Relaxed structures: Mg2Cd3S3Se2

In Mg2Cd3S3Se2, every Mg atom was replaced by Zn, Sn, Hg or Pb. Each began in the structure of Mg2Cd3S3Se2, and the atoms and the lattice relaxed within its symmetry.

Mg2Cd3S3Se2 (R3m), relaxed in PBEsol (VASP):
{"group": "R3m", "cell": {"a": 4.146, "c": 50.858}, "sites": [["Cd", "3a", 0, 0, 0.4036], ["Cd", "3a", 0, 0, 0.8029], ["Cd", "3a", 0, 0, 0.9988], ["Mg", "3a", 0, 0, 0.1997], ["Mg", "3a", 0, 0, 0.5951], ["S", "3a", 0, 0, 0.2479], ["S", "3a", 0, 0, 0.4532], ["S", "3a", 0, 0, 0.8527], ["Se", "3a", 0, 0, 0.0504], ["Se", "3a", 0, 0, 0.6456]]}

Zn2Cd3S3Se2 (R3m), relaxed in HSE06 (VASP):
{"group": "R3m", "cell": {"a": 4.087, "c": 50.886}, "sites": [["Cd", "3a", 0, 0, 0.4038], ["Cd", "3a", 0, 0, 0.8051], ["Cd", "3a", 0, 0, 0.9972], ["S", "3a", 0, 0, 0.2478], ["S", "3a", 0, 0, 0.4536], ["S", "3a", 0, 0, 0.8551], ["Se", "3a", 0, 0, 0.0489], ["Se", "3a", 0, 0, 0.6425], ["Zn", "3a", 0, 0, 0.2018], ["Zn", "3a", 0, 0, 0.5942]]}

Zn2Cd3S3Se2 (R3m), relaxed in PBEsol (VASP):
{"group": "R3m", "cell": {"a": 4.04, "c": 50.462}, "sites": [["Cd", "3a", 0, 0, 0.4042], ["Cd", "3a", 0, 0, 0.8054], ["Cd", "3a", 0, 0, 0.9972], ["S", "3a", 0, 0, 0.2478], ["S", "3a", 0, 0, 0.4537], ["S", "3a", 0, 0, 0.8554], ["Se", "3a", 0, 0, 0.0488], ["Se", "3a", 0, 0, 0.642], ["Zn", "3a", 0, 0, 0.2017], ["Zn", "3a", 0, 0, 0.5938]]}

Sn2Cd3S3Se2 (R3m), unstable to distortion according to a learned potential, relaxed in r2SCAN (VASP):
{"group": "R3m", "cell": {"a": 4.232, "c": 57.684}, "sites": [["Cd", "3a", 0, 0, 0.0074], ["Cd", "3a", 0, 0, 0.4034], ["Cd", "3a", 0, 0, 0.7942], ["S", "3a", 0, 0, 0.2473], ["S", "3a", 0, 0, 0.4485], ["S", "3a", 0, 0, 0.8396], ["Se", "3a", 0, 0, 0.0542], ["Se", "3a", 0, 0, 0.6573], ["Sn", "3a", 0, 0, 0.195], ["Sn", "3a", 0, 0, 0.6031]]}

Hg2Cd3S3Se2 (R3m), relaxed in HSE06 (VASP):
{"group": "R3m", "cell": {"a": 4.246, "c": 52.063}, "sites": [["Cd", "3a", 0, 0, 0.0003], ["Cd", "3a", 0, 0, 0.4032], ["Cd", "3a", 0, 0, 0.8007], ["Hg", "3a", 0, 0, 0.1988], ["Hg", "3a", 0, 0, 0.5972], ["S", "3a", 0, 0, 0.2482], ["S", "3a", 0, 0, 0.4521], ["S", "3a", 0, 0, 0.8498], ["Se", "3a", 0, 0, 0.0513], ["Se", "3a", 0, 0, 0.6485]]}

Hg2Cd3S3Se2 (R3m), relaxed in PBEsol (VASP):
{"group": "R3m", "cell": {"a": 4.213, "c": 51.574}, "sites": [["Cd", "3a", 0, 0, 0.1994], ["Cd", "3a", 0, 0, 0.5966], ["Cd", "3a", 0, 0, 0.9996], ["Hg", "3a", 0, 0, 0.403], ["Hg", "3a", 0, 0, 0.8014], ["S", "3a", 0, 0, 0.1503], ["S", "3a", 0, 0, 0.5477], ["S", "3a", 0, 0, 0.7519], ["Se", "3a", 0, 0, 0.3514], ["Se", "3a", 0, 0, 0.9486]]}

Hg2Cd3S3Se2 (R3m), relaxed in r2SCAN (VASP):
{"group": "R3m", "cell": {"a": 4.249, "c": 51.981}, "sites": [["Cd", "3a", 0, 0, 0.1994], ["Cd", "3a", 0, 0, 0.5968], ["Cd", "3a", 0, 0, 0.9996], ["Hg", "3a", 0, 0, 0.4029], ["Hg", "3a", 0, 0, 0.8014], ["S", "3a", 0, 0, 0.1504], ["S", "3a", 0, 0, 0.5478], ["S", "3a", 0, 0, 0.7519], ["Se", "3a", 0, 0, 0.3513], ["Se", "3a", 0, 0, 0.9486]]}

Pb2Cd3S3Se2 (R3m), unstable to distortion according to a learned potential, relaxed in PBEsol (VASP):
{"group": "R3m", "cell": {"a": 4.258, "c": 56.752}, "sites": [["Cd", "3a", 0, 0, 0.0075], ["Cd", "3a", 0, 0, 0.4033], ["Cd", "3a", 0, 0, 0.7938], ["Pb", "3a", 0, 0, 0.195], ["Pb", "3a", 0, 0, 0.6035], ["S", "3a", 0, 0, 0.247], ["S", "3a", 0, 0, 0.4485], ["S", "3a", 0, 0, 0.8391], ["Se", "3a", 0, 0, 0.0544], ["Se", "3a", 0, 0, 0.6579]]}

Pb2Cd3S3Se2 (R3m), unstable to distortion according to a learned potential, relaxed in r2SCAN (VASP):
{"group": "R3m", "cell": {"a": 4.291, "c": 57.376}, "sites": [["Cd", "3a", 0, 0, 0.0076], ["Cd", "3a", 0, 0, 0.4032], ["Cd", "3a", 0, 0, 0.7936], ["Pb", "3a", 0, 0, 0.1947], ["Pb", "3a", 0, 0, 0.6035], ["S", "3a", 0, 0, 0.2472], ["S", "3a", 0, 0, 0.4484], ["S", "3a", 0, 0, 0.8389], ["Se", "3a", 0, 0, 0.0546], ["Se", "3a", 0, 0, 0.6582]]}
